Relaxed structures: GeSnO4

Films of GeSnO4 with (001) faces were cut to different thicknesses. Each has the bulk's composition, and bare surfaces. Indices refer to the conventional cell of the ordered crystal (P21/c). On the tetragonal axes of the simpler crystal in which Sn and Ge aren't told apart, (001) is of the type {101}. The in-plane lattice was held at the bulk's, and all atoms relaxed.

The (001) surface of GeSnO4 (P21/c), 5.1 Å film, relaxed in PBE:
12
Lattice="5.5379 0 0 0 4.6923 0 0 0 17.3193" pbc="T T F"
O 4.607 3.273 6.472
O 1.996 3.942 6.579
Sn 0.682 2.617 7.409
Ge 3.498 4.329 7.453
O 4.955 0.85 7.918
O 2.234 1.412 8.12
O 3.525 3.758 9.199
O 0.805 3.197 9.402
Sn 5.077 0.27 9.911
Ge 2.261 1.983 9.866
O 3.764 1.596 10.741
O 1.152 0.927 10.847

The (001) surface of GeSnO4 (P21/c), 7.7 Å film, relaxed in PBE:
18
Lattice="5.5379 0 0 0 4.6923 0 0 0 19.8836" pbc="T T F"
O 4.775 3.099 6.383
O 2.138 3.901 6.533
Sn 0.837 2.477 7.351
Ge 3.68 4.175 7.35
O 4.972 0.709 7.916
O 2.24 1.395 8.296
O 3.57 3.6 9.093
O 0.83 3.259 9.255
Sn 5.117 0 9.942
Ge 2.348 2.346 9.942
O 3.866 1.433 10.629
O 1.126 1.092 10.791
O 2.457 3.297 11.587
O 5.262 3.984 11.967
Ge 1.017 0.518 12.533
Sn 3.859 2.216 12.533
O 2.558 0.792 13.351
O 5.459 1.593 13.501

The (001) surface of GeSnO4 (P21/c), 10.3 Å film, relaxed in PBE:
24
Lattice="5.5379 0 0 0 4.6923 0 0 0 22.4479" pbc="T T F"
O 4.754 3.157 6.405
O 2.126 3.958 6.534
Sn 0.834 2.543 7.353
Ge 3.657 4.227 7.378
O 4.981 0.768 7.904
O 2.252 1.446 8.281
O 3.545 3.697 9.126
O 0.805 3.267 9.27
Sn 5.142 0.127 9.91
Ge 2.33 2.351 9.954
O 3.891 1.562 10.655
O 1.203 1.05 10.844
O 2.43 3.396 11.604
O 5.28 3.908 11.793
Ge 1.303 0.005 12.494
Sn 4.029 2.473 12.538
O 2.828 0.921 13.178
O 0.088 1.351 13.322
O 1.381 3.792 14.167
O 4.19 3.114 14.544
Sn 2.799 0.197 15.095
Ge 5.514 1.881 15.07
O 1.507 1.612 15.913
O 4.417 0.811 16.043
